Relaxed structures: NiSi

A uniaxial stress strained NiSi along [010]. Positive strain is tensile. The atoms and the rest of the lattice relaxed, so that the only stress is the imposed one.

NiSi (Pnma), -1% uniaxial strain along [010], relaxed in PBEsol (VASP):
{"group": "Pnma", "cell": {"a": 5.16, "b": 3.282, "c": 5.573}, "sites": [["Ni", "4c", 0.0086, 0.25, 0.8128], ["Si", "4c", 0.1796, 0.25, 0.4179]]}

NiSi (Pnma), -0.5% uniaxial strain along [010], relaxed in PBEsol (VASP):
{"group": "Pnma", "cell": {"a": 5.149, "b": 3.299, "c": 5.562}, "sites": [["Ni", "4c", 0.0088, 0.25, 0.8128], ["Si", "4c", 0.1795, 0.25, 0.417]]}

NiSi (Pnma), +0.5% uniaxial strain along [010], relaxed in PBEsol (VASP):
{"group": "Pnma", "cell": {"a": 5.128, "b": 3.332, "c": 5.538}, "sites": [["Ni", "4c", 0.0091, 0.25, 0.8128], ["Si", "4c", 0.1791, 0.25, 0.4151]]}

NiSi (Pnma), +1% uniaxial strain along [010], relaxed in PBEsol (VASP):
{"group": "Pnma", "cell": {"a": 5.116, "b": 3.348, "c": 5.525}, "sites": [["Ni", "4c", 0.0093, 0.25, 0.8129], ["Si", "4c", 0.1789, 0.25, 0.4141]]}

NiSi (Pnma), +1% uniaxial strain along [010], other dimensions held, relaxed in PBEsol (VASP):
{"group": "Pnma", "cell": {"a": 5.139, "b": 3.348, "c": 5.55}, "sites": [["Ni", "4c", 0.0089, 0.25, 0.8125], ["Si", "4c", 0.1794, 0.25, 0.4148]]}
